Relaxed structures: TiSiC2

Shear strain was applied to TiSiC2 between [1-100] and [0001]. The strain is the decrease of the right angle between them, in hundredths of a radian. Indices refer to the conventional cell of the ordered crystal (P63mc). Only the atoms relaxed in the strained cells.

TiSiC2 (P63mc), +1.12% shear strain between [1-100] and [0001], relaxed in PBE (Quantum ESPRESSO):
{"group": "Cm", "cell": {"a": 5.607, "b": 3.237, "c": 10.41, "beta": 90.64}, "sites": [["C", "2a", 0.0011, 0, 0.489], ["C", "2a", 0.0014, 0, 0.9889], ["C", "2a", 0.1662, 0.5, 0.2566], ["C", "2a", 0.3331, 0, 0.7566], ["Si", "2a", 0.1668, 0.5, 0.4377], ["Si", "2a", 0.3338, 0, 0.9377], ["Ti", "2a", 0.4988, 0.5, 0.1928], ["Ti", "2a", 0.499, 0.5, 0.6928]]}

TiSiC2 (P63mc), +2.25% shear strain between [1-100] and [0001], relaxed in PBE (Quantum ESPRESSO):
{"group": "Cm", "cell": {"a": 5.607, "b": 3.237, "c": 10.41, "beta": 91.29}, "sites": [["C", "2a", 0.0019, 0, 0.489], ["C", "2a", 0.003, 0, 0.989], ["C", "2a", 0.1655, 0.5, 0.2566], ["C", "2a", 0.333, 0, 0.7566], ["Si", "2a", 0.1667, 0.5, 0.4377], ["Si", "2a", 0.3345, 0, 0.9377], ["Ti", "2a", 0.4973, 0.5, 0.1927], ["Ti", "2a", 0.498, 0.5, 0.6927]]}

TiSiC2 (P63mc), +3.38% shear strain between [1-100] and [0001], relaxed in PBE (Quantum ESPRESSO):
{"group": "Cm", "cell": {"a": 5.608, "b": 3.237, "c": 10.411, "beta": 91.94}, "sites": [["C", "2a", 0.0026, 0, 0.489], ["C", "2a", 0.0049, 0, 0.989], ["C", "2a", 0.1646, 0.5, 0.2566], ["C", "2a", 0.333, 0, 0.7566], ["Si", "2a", 0.1664, 0.5, 0.4377], ["Si", "2a", 0.3355, 0, 0.9377], ["Ti", "2a", 0.4958, 0.5, 0.1927], ["Ti", "2a", 0.4972, 0.5, 0.6927]]}
